Relaxed structures: RbKPtI6

A uniaxial stress strained RbKPtI6 along [111]. Positive strain is tensile. The atoms and the rest of the lattice relaxed, so that the only stress is the imposed one.

RbKPtI6 (F-43m), -0.75% uniaxial strain along [111], relaxed in PBEsol (VASP):
{"group": "R3m", "cell": {"a": 7.866, "c": 19.085}, "sites": [["I", "9b", 0.0132, 0.5066, 0.7472], ["I", "9b", 0.1733, 0.3466, 0.5861], ["K", "3a", 0, 0, 0.7498], ["Pt", "3a", 0, 0, 0], ["Rb", "3a", 0, 0, 0.2503]]}

RbKPtI6 (F-43m), +0.75% uniaxial strain along [111], relaxed in PBEsol (VASP):
{"group": "R3m", "cell": {"a": 7.836, "c": 19.374}, "sites": [["I", "9b", 0.0126, 0.5063, 0.7464], ["I", "9b", 0.173, 0.3459, 0.587], ["K", "3a", 0, 0, 0.7502], ["Pt", "3a", 0, 0, 0], ["Rb", "3a", 0, 0, 0.2497]]}

RbKPtI6 (F-43m), +1.5% uniaxial strain along [111], relaxed in PBEsol (VASP):
{"group": "R3m", "cell": {"a": 7.823, "c": 19.518}, "sites": [["I", "9b", 0.0123, 0.5062, 0.7459], ["I", "9b", 0.1728, 0.3457, 0.5873], ["K", "3a", 0, 0, 0.2498], ["Pt", "3a", 0, 0, 0.9999], ["Rb", "3a", 0, 0, 0.7506]]}

RbKPtI6 (F-43m), +1.5% uniaxial strain along [111], other dimensions held, relaxed in PBEsol (VASP):
{"group": "R3m", "cell": {"a": 7.85, "c": 19.518}, "sites": [["I", "9b", 0.0132, 0.5066, 0.7458], ["I", "9b", 0.1733, 0.3465, 0.5874], ["K", "3a", 0, 0, 0.2499], ["Pt", "3a", 0, 0, 0.9999], ["Rb", "3a", 0, 0, 0.7505]]}
